Relaxed structures: Cd3Hg3Se2Te4

A uniaxial stress strained Cd3Hg3Se2Te4 along [010]. Positive strain is tensile. Indices refer to the conventional cell of the ordered crystal (Cm). The atoms and the rest of the lattice relaxed, so that the only stress is the imposed one.

Cd3Hg3Se2Te4 (Cm), relaxed in r2SCAN:
{"group": "Cm", "cell": {"a": 16.818, "b": 4.548, "c": 10.813, "beta": 105.69}, "sites": [["Cd", "2a", 0.0668, 0, 0.6131], ["Cd", "2a", 0.1095, 0, 0.2004], ["Cd", "2a", 0.2135, 0.5, 0.9374], ["Hg", "2a", 0.277, 0.5, 0.5661], ["Hg", "2a", 0.3883, 0, 0.2872], ["Hg", "2a", 0.4443, 0, 0.8957], ["Se", "2a", 0.0972, 0.5, 0.065], ["Se", "2a", 0.1527, 0.5, 0.6829], ["Te", "2a", 0.2581, 0, 0.404], ["Te", "2a", 0.3149, 0, 0.0151], ["Te", "2a", 0.4366, 0.5, 0.7378], ["Te", "2a", 0.4912, 0.5, 0.3452]]}

Cd3Hg3Se2Te4 (Cm), relaxed in r2SCAN+rVV10:
{"group": "Cm", "cell": {"a": 16.713, "b": 4.519, "c": 10.742, "beta": 105.76}, "sites": [["Cd", "2a", 0.0675, 0, 0.6123], ["Cd", "2a", 0.1091, 0, 0.199], ["Cd", "2a", 0.2135, 0.5, 0.9372], ["Hg", "2a", 0.2779, 0.5, 0.5671], ["Hg", "2a", 0.3879, 0, 0.2893], ["Hg", "2a", 0.4432, 0, 0.8957], ["Se", "2a", 0.0969, 0.5, 0.0641], ["Se", "2a", 0.1531, 0.5, 0.6826], ["Te", "2a", 0.2573, 0, 0.4042], ["Te", "2a", 0.3148, 0, 0.0162], ["Te", "2a", 0.4376, 0.5, 0.7378], ["Te", "2a", 0.4911, 0.5, 0.3445]]}

Cd3Hg3Se2Te4 (Cm), -1.2% uniaxial strain along [010], relaxed in r2SCAN:
{"group": "Cm", "cell": {"a": 16.869, "b": 4.493, "c": 10.86, "beta": 105.52}, "sites": [["Cd", "2a", 0.0671, 0, 0.6136], ["Cd", "2a", 0.1088, 0, 0.1995], ["Cd", "2a", 0.2137, 0.5, 0.9379], ["Hg", "2a", 0.2771, 0.5, 0.5659], ["Hg", "2a", 0.3883, 0, 0.289], ["Hg", "2a", 0.4431, 0, 0.8953], ["Se", "2a", 0.0961, 0.5, 0.0622], ["Se", "2a", 0.1542, 0.5, 0.6847], ["Te", "2a", 0.257, 0, 0.4016], ["Te", "2a", 0.3161, 0, 0.0177], ["Te", "2a", 0.436, 0.5, 0.7355], ["Te", "2a", 0.4925, 0.5, 0.3471]]}

Cd3Hg3Se2Te4 (Cm), -1.2% uniaxial strain along [010], relaxed in PBEsol:
{"group": "Cm", "cell": {"a": 16.708, "b": 4.449, "c": 10.771, "beta": 105.5}, "sites": [["Cd", "2a", 0.066, 0, 0.6137], ["Cd", "2a", 0.1095, 0, 0.2008], ["Cd", "2a", 0.2139, 0.5, 0.9378], ["Hg", "2a", 0.2758, 0.5, 0.5659], ["Hg", "2a", 0.3882, 0, 0.2871], ["Hg", "2a", 0.4447, 0, 0.8959], ["Se", "2a", 0.0965, 0.5, 0.0627], ["Se", "2a", 0.1536, 0.5, 0.6848], ["Te", "2a", 0.2575, 0, 0.4018], ["Te", "2a", 0.3165, 0, 0.0173], ["Te", "2a", 0.4351, 0.5, 0.7351], ["Te", "2a", 0.4926, 0.5, 0.3471]]}

Cd3Hg3Se2Te4 (Cm), -1.2% uniaxial strain along [010], relaxed in r2SCAN+rVV10:
{"group": "Cm", "cell": {"a": 16.765, "b": 4.464, "c": 10.79, "beta": 105.58}, "sites": [["Cd", "2a", 0.0678, 0, 0.613], ["Cd", "2a", 0.1084, 0, 0.198], ["Cd", "2a", 0.2138, 0.5, 0.9379], ["Hg", "2a", 0.2778, 0.5, 0.5666], ["Hg", "2a", 0.3881, 0, 0.2913], ["Hg", "2a", 0.442, 0, 0.895], ["Se", "2a", 0.0956, 0.5, 0.061], ["Se", "2a", 0.1547, 0.5, 0.6847], ["Te", "2a", 0.2561, 0, 0.4016], ["Te", "2a", 0.3162, 0, 0.0191], ["Te", "2a", 0.4368, 0.5, 0.7352], ["Te", "2a", 0.4927, 0.5, 0.3466]]}

Cd3Hg3Se2Te4 (Cm), +1.2% uniaxial strain along [010], relaxed in r2SCAN:
{"group": "Cm", "cell": {"a": 16.766, "b": 4.603, "c": 10.765, "beta": 105.87}, "sites": [["Cd", "2a", 0.0666, 0, 0.6125], ["Cd", "2a", 0.1102, 0, 0.2012], ["Cd", "2a", 0.2133, 0.5, 0.9368], ["Hg", "2a", 0.277, 0.5, 0.5665], ["Hg", "2a", 0.3883, 0, 0.2855], ["Hg", "2a", 0.4453, 0, 0.8962], ["Se", "2a", 0.0982, 0.5, 0.0678], ["Se", "2a", 0.1512, 0.5, 0.681], ["Te", "2a", 0.2592, 0, 0.4064], ["Te", "2a", 0.3136, 0, 0.0126], ["Te", "2a", 0.4374, 0.5, 0.7402], ["Te", "2a", 0.4898, 0.5, 0.3433]]}

Cd3Hg3Se2Te4 (Cm), +1.2% uniaxial strain along [010], relaxed in PBEsol:
{"group": "Cm", "cell": {"a": 16.6, "b": 4.557, "c": 10.679, "beta": 105.88}, "sites": [["Cd", "2a", 0.0658, 0, 0.6129], ["Cd", "2a", 0.1105, 0, 0.2016], ["Cd", "2a", 0.2137, 0.5, 0.937], ["Hg", "2a", 0.2759, 0.5, 0.5659], ["Hg", "2a", 0.3885, 0, 0.285], ["Hg", "2a", 0.446, 0, 0.8962], ["Se", "2a", 0.0984, 0.5, 0.0677], ["Se", "2a", 0.151, 0.5, 0.6813], ["Te", "2a", 0.2594, 0, 0.4064], ["Te", "2a", 0.3141, 0, 0.0128], ["Te", "2a", 0.4365, 0.5, 0.7397], ["Te", "2a", 0.4901, 0.5, 0.3436]]}

Cd3Hg3Se2Te4 (Cm), +1.2% uniaxial strain along [010], relaxed in r2SCAN+rVV10:
{"group": "Cm", "cell": {"a": 16.659, "b": 4.573, "c": 10.692, "beta": 105.96}, "sites": [["Cd", "2a", 0.0671, 0, 0.6114], ["Cd", "2a", 0.11, 0, 0.2002], ["Cd", "2a", 0.2131, 0.5, 0.9363], ["Hg", "2a", 0.2781, 0.5, 0.5677], ["Hg", "2a", 0.3878, 0, 0.2872], ["Hg", "2a", 0.4445, 0, 0.8965], ["Se", "2a", 0.0982, 0.5, 0.0674], ["Se", "2a", 0.1514, 0.5, 0.6803], ["Te", "2a", 0.2586, 0, 0.407], ["Te", "2a", 0.3133, 0, 0.0131], ["Te", "2a", 0.4385, 0.5, 0.7406], ["Te", "2a", 0.4895, 0.5, 0.3422]]}

Cd3Hg3Se2Te4 (Cm), +2.4% uniaxial strain along [010], relaxed in r2SCAN:
{"group": "Cm", "cell": {"a": 16.711, "b": 4.657, "c": 10.715, "beta": 106.05}, "sites": [["Cd", "2a", 0.0662, 0, 0.6116], ["Cd", "2a", 0.111, 0, 0.2022], ["Cd", "2a", 0.2129, 0.5, 0.936], ["Hg", "2a", 0.2772, 0.5, 0.5671], ["Hg", "2a", 0.3881, 0, 0.2837], ["Hg", "2a", 0.4464, 0, 0.897], ["Se", "2a", 0.0994, 0.5, 0.0707], ["Se", "2a", 0.1496, 0.5, 0.6789], ["Te", "2a", 0.2604, 0, 0.4091], ["Te", "2a", 0.3122, 0, 0.0097], ["Te", "2a", 0.4383, 0.5, 0.7429], ["Te", "2a", 0.4883, 0.5, 0.3411]]}

Cd3Hg3Se2Te4 (Cm), +2.4% uniaxial strain along [010], relaxed in PBEsol:
{"group": "Cm", "cell": {"a": 16.54, "b": 4.611, "c": 10.632, "beta": 106.11}, "sites": [["Cd", "2a", 0.0656, 0, 0.6122], ["Cd", "2a", 0.1111, 0, 0.2023], ["Cd", "2a", 0.2134, 0.5, 0.9364], ["Hg", "2a", 0.2761, 0.5, 0.5663], ["Hg", "2a", 0.3883, 0, 0.2835], ["Hg", "2a", 0.4469, 0, 0.8966], ["Se", "2a", 0.0995, 0.5, 0.0705], ["Se", "2a", 0.1496, 0.5, 0.6793], ["Te", "2a", 0.2605, 0, 0.409], ["Te", "2a", 0.3127, 0, 0.0102], ["Te", "2a", 0.4375, 0.5, 0.7423], ["Te", "2a", 0.4887, 0.5, 0.3414]]}

Cd3Hg3Se2Te4 (Cm), +2.4% uniaxial strain along [010], relaxed in r2SCAN+rVV10:
{"group": "Cm", "cell": {"a": 16.603, "b": 4.627, "c": 10.639, "beta": 106.16}, "sites": [["Cd", "2a", 0.0665, 0, 0.6101], ["Cd", "2a", 0.1109, 0, 0.2016], ["Cd", "2a", 0.2125, 0.5, 0.9351], ["Hg", "2a", 0.2784, 0.5, 0.5688], ["Hg", "2a", 0.3874, 0, 0.2848], ["Hg", "2a", 0.4459, 0, 0.8978], ["Se", "2a", 0.0997, 0.5, 0.0709], ["Se", "2a", 0.1496, 0.5, 0.6778], ["Te", "2a", 0.26, 0, 0.4102], ["Te", "2a", 0.3117, 0, 0.0097], ["Te", "2a", 0.4396, 0.5, 0.7437], ["Te", "2a", 0.4878, 0.5, 0.3396]]}

Cd3Hg3Se2Te4 (Cm), +2.4% uniaxial strain along [010], other dimensions held, relaxed in r2SCAN:
{"group": "Cm", "cell": {"a": 16.819, "b": 4.657, "c": 10.813, "beta": 105.69}, "sites": [["Cd", "2a", 0.0662, 0, 0.6126], ["Cd", "2a", 0.1107, 0, 0.2022], ["Cd", "2a", 0.2134, 0.5, 0.9365], ["Hg", "2a", 0.2767, 0.5, 0.5658], ["Hg", "2a", 0.3886, 0, 0.2837], ["Hg", "2a", 0.4464, 0, 0.8962], ["Se", "2a", 0.0986, 0.5, 0.0691], ["Se", "2a", 0.1505, 0.5, 0.6808], ["Te", "2a", 0.2598, 0, 0.4072], ["Te", "2a", 0.3131, 0, 0.0114], ["Te", "2a", 0.437, 0.5, 0.7412], ["Te", "2a", 0.4892, 0.5, 0.3432]]}

Cd3Hg3Se2Te4 (Cm), +2.4% uniaxial strain along [010], other dimensions held, relaxed in PBEsol:
{"group": "Cm", "cell": {"a": 16.657, "b": 4.611, "c": 10.725, "beta": 105.68}, "sites": [["Cd", "2a", 0.0656, 0, 0.613], ["Cd", "2a", 0.1109, 0, 0.2024], ["Cd", "2a", 0.2139, 0.5, 0.9367], ["Hg", "2a", 0.2759, 0.5, 0.5654], ["Hg", "2a", 0.3886, 0, 0.2834], ["Hg", "2a", 0.4469, 0, 0.8961], ["Se", "2a", 0.0986, 0.5, 0.0688], ["Se", "2a", 0.1504, 0.5, 0.681], ["Te", "2a", 0.2599, 0, 0.4072], ["Te", "2a", 0.3137, 0, 0.0118], ["Te", "2a", 0.4362, 0.5, 0.7407], ["Te", "2a", 0.4894, 0.5, 0.3435]]}

Cd3Hg3Se2Te4 (Cm), +2.4% uniaxial strain along [010], other dimensions held, relaxed in r2SCAN+rVV10:
{"group": "Cm", "cell": {"a": 16.711, "b": 4.627, "c": 10.743, "beta": 105.76}, "sites": [["Cd", "2a", 0.0666, 0, 0.6117], ["Cd", "2a", 0.1105, 0, 0.2013], ["Cd", "2a", 0.2132, 0.5, 0.9361], ["Hg", "2a", 0.2776, 0.5, 0.5669], ["Hg", "2a", 0.3881, 0, 0.2849], ["Hg", "2a", 0.4458, 0, 0.8966], ["Se", "2a", 0.0986, 0.5, 0.0689], ["Se", "2a", 0.1506, 0.5, 0.6802], ["Te", "2a", 0.2594, 0, 0.4078], ["Te", "2a", 0.3129, 0, 0.0118], ["Te", "2a", 0.4379, 0.5, 0.7415], ["Te", "2a", 0.4889, 0.5, 0.3423]]}
